Relaxed structures: MgCdZn6O8

In MgCdZn6O8, one O atom in 16 (site 2 of 6) was replaced by N, F or P. All runs used one cell of 32 atoms, in which the atoms and the lattice relaxed.

N substituting for O (site 2 of 6) in MgCdZn6O8 (Cm), 1 in 16, spin-polarized, relaxed in PBEsol:
32
Lattice="0 6.5392 0 5.2337 0 -5.6741 -5.296 0 -5.7317" pbc="T T T"
Zn 0.031 1.635 -10.474
Zn -0.111 4.904 -10.423
O 0.595 3.291 -9.5
O 0.595 6.518 -9.5
O -1.989 0.082 -7.684
O -1.989 3.188 -7.684
O 3.242 3.368 -7.681
O 3.242 6.441 -7.681
Zn -0.033 3.297 -7.62
Zn -0.033 6.511 -7.62
Mg -2.601 1.635 -6.659
Cd -2.761 4.904 -6.654
O 0.402 1.635 -6.63
Cd 2.584 1.635 -6.599
O 0.624 4.904 -6.649
Mg 2.638 4.904 -6.644
O -2.037 1.635 -4.751
Zn -0.057 1.635 -4.704
O -1.941 4.904 -4.661
Zn 0.023 4.904 -4.75
O 3.196 4.904 -4.73
O 3.346 1.635 -4.581
O 0.635 0.003 -3.81
Zn -2.65 3.272 -3.828
O 0.635 3.267 -3.81
Zn 2.623 3.272 -3.771
Zn -2.65 6.537 -3.828
Zn 2.623 6.537 -3.771
Zn -0.029 0.077 -1.92
Zn -0.029 3.192 -1.92
O 0.365 4.904 -0.956
N 0.595 1.635 -0.948

F substituting for O (site 2 of 6) in MgCdZn6O8 (Cm), 1 in 16, relaxed in PBEsol:
32
Lattice="0 6.5938 0 5.2954 0 -5.7147 -5.3182 0 -5.7357" pbc="T T T"
Zn -0.096 4.945 -10.455
Zn -0.027 1.648 -10.218
O 0.649 3.334 -9.542
O 0.649 6.556 -9.542
O -1.994 0.08 -7.721
O -1.994 3.217 -7.721
O 3.303 3.385 -7.688
O 3.303 6.506 -7.688
Zn -0.023 3.341 -7.645
Zn -0.023 6.55 -7.645
Mg -2.509 1.648 -6.695
O 0.371 1.648 -6.672
O 0.648 4.945 -6.688
Mg 2.653 4.945 -6.675
Cd 2.562 1.648 -6.643
Cd -2.687 4.945 -6.635
O -2.072 1.648 -4.765
Zn 0.054 4.945 -4.797
O 3.24 4.945 -4.771
Zn -0.069 1.648 -4.738
O 3.373 1.648 -4.635
O -1.908 4.945 -4.617
O 0.661 0.021 -3.841
Zn -2.651 3.301 -3.826
O 0.661 3.276 -3.841
Zn 2.657 3.307 -3.818
Zn -2.651 6.59 -3.826
Zn 2.657 6.584 -3.818
Zn -0.069 3.434 -2.055
Zn -0.069 6.457 -2.055
F 0.76 1.648 -0.982
O 0.44 4.945 -0.928

P substituting for O (site 2 of 6) in MgCdZn6O8 (Cm), 1 in 16, spin-polarized, relaxed in PBEsol:
32
Lattice="0 6.5483 0 5.2933 0 -5.8042 -5.328 0 -5.8362" pbc="T T T"
Zn -0.114 4.911 -10.65
Zn -0.113 1.637 -10.459
O 0.605 3.323 -9.668
O 0.605 6.499 -9.668
O -1.887 0.004 -7.863
O -1.887 3.27 -7.863
O 3.16 3.383 -7.882
O 3.16 6.439 -7.882
Zn 0.075 3.377 -7.786
Zn 0.075 6.446 -7.786
Mg -1.974 1.637 -6.771
Cd -2.836 4.911 -6.815
Mg 2.675 4.911 -6.753
O 0.31 1.637 -6.745
Cd 2.611 1.637 -6.727
O 0.687 4.911 -6.739
Zn -0.037 4.911 -4.912
O -1.915 1.637 -4.769
O -2.003 4.911 -4.796
O 3.234 4.911 -4.837
Zn 0.07 1.637 -4.716
O 3.233 1.637 -4.647
Zn -2.701 0.018 -3.96
Zn -2.701 3.256 -3.96
O 0.643 3.339 -3.916
O 0.643 6.484 -3.916
Zn 2.634 3.319 -3.796
Zn 2.634 6.504 -3.796
Zn -0.178 3.324 -2.111
Zn -0.178 6.498 -2.111
O 0.302 4.911 -0.992
P 0.786 1.637 -0.924
